Crystal record: Ni2Al5 (R-3m)

The starting structure is that of Al (Fm-3m), with 2/7 of the Al replaced by Ni in one ordered arrangement.

VASP relaxed the cell in LDA, with PBE PAW potentials (Al, Ni), a 450 eV cutoff, Gaussian smearing of 0.1 eV. A copy was also relaxed with the machine-learned potential MACE-MPA-0.

Computing times, on virtual CPUs of a shared server
Method | k-points | One run
LDA (VASP) | 15×15×15 | 6.7 min on 2 CPUs
MACE-MPA-0 | n/a | under 1 s on 1 CPU
One run is the wall time to compute the 7-atom cell from scratch, at fixed geometry with those k-points, plus any analysis of its bands, orbitals and charges, which differs between methods.

The density of states is a broadened average over interpolated bands, and can be 20% or more from the value at the Fermi level itself. The properties listed below are for a state with no moment on Ni.

Formation energy (eV/atom): LDA gives −0.280, MACE-MPA-0 gives −0.259
Volume per atom (Å³): LDA gives 13.59, MACE-MPA-0 gives 14.20
Bulk modulus (GPa): MACE-MPA-0 gives 98
Density of states at E_F (states/eV per atom): LDA gives 0.38

It has no band gap in LDA.

At 0 K, MACE-MPA-0 finds no imaginary vibration in a supercell of 28 atoms.

Trigonal, R-3m (No. 166, hexagonal axes), with a = 2.791 Å, c = 42.331 Å
Al 6c (0, 0, 0.3607), 6c (0, 0, 0.2205), 3b (0, 0, 1/2)
Ni 6c (0, 0, 0.0704)